Cubic MgWF6 from first principles

This crystal was built from CaWF6 (R-3) by replacing Ca by Mg.

The geometry is from r2SCAN (our DFT code, 500 eV cutoff) under symmetry constraints. Values from PBEsol (our DFT code), the machine-learned potential PET-MAD-S 1.6 and MS-PBEl (VASP) follow a separate relaxation.

Computing times, on virtual CPUs of a shared AMD EPYC server
Method | k-points | One run
r2SCAN (our DFT code) | 7×7×7 | 14 s on 1 CPU
r2SCAN (VASP) | 7×7×7 | not given
PBEsol (our DFT code) | 7×7×7 | 13 s on 1 CPU
rSCAN (VASP) | 7×7×7 | not given
MS-PBEl (VASP) | 7×7×7 | not given
PET-MAD-S 1.6 | n/a | under 1 s on 1 CPU
One run is the wall time to compute the 8-atom cell from scratch, at fixed geometry with those k-points, plus any analysis of its bands, orbitals and charges, which differs between methods.

MS-PBEl is a meta-GGA “made simple”, meant for molecules on metals. The density of states is a broadened average over interpolated bands, and can be 20% or more from the value at the Fermi level itself. A review of the runs doubts the density of states, as the average over energy may be far from the value at the Fermi level itself, and can even change the other way.

data_MgWF6
_symmetry_space_group_name_H-M 'Fm-3m'
_symmetry_Int_Tables_number 225
_cell_length_a 7.864
_cell_length_b 7.864
_cell_length_c 7.864
_cell_angle_alpha 90
_cell_angle_beta 90
_cell_angle_gamma 90
loop_
_atom_site_label
_atom_site_fract_x
_atom_site_fract_y
_atom_site_fract_z
F1 0 0 0.2505
Mg1 0 0 0
W1 0 0 0.5

Property | r2SCAN | PBEsol | PET-MAD-S 1.6 | MS-PBEl
Formation energy (eV/atom) | −2.910 | −2.693 | −2.938 | −2.518
Volume per atom (Å³) | 15.20 | 15.26 | 15.33 | 15.72
Bulk modulus (GPa) | n/a | 81 | 84 | n/a
Density of states at E_F (states/eV per atom) | 1.83 | 1.79 | n/a | 1.86
Shear modulus (GPa) | n/a | 33 | 35 | n/a
Debye temperature from elasticity (K) | n/a | 368 | 378 | n/a

It has no band gap in r2SCAN, and the states at the Fermi level are mainly W d. The hybrid HSE06 in our DFT code has no result, as its electronic state failed the program's own checks. The hybrid HSE06 in the program VASP has no result, as it failed a test of convergence.

At 0 K, r2SCAN finds no imaginary vibration at the zone centre, though r2SCAN in the program VASP finds it unstable, with imaginary vibration at the zone centre (down to 29i cm⁻¹).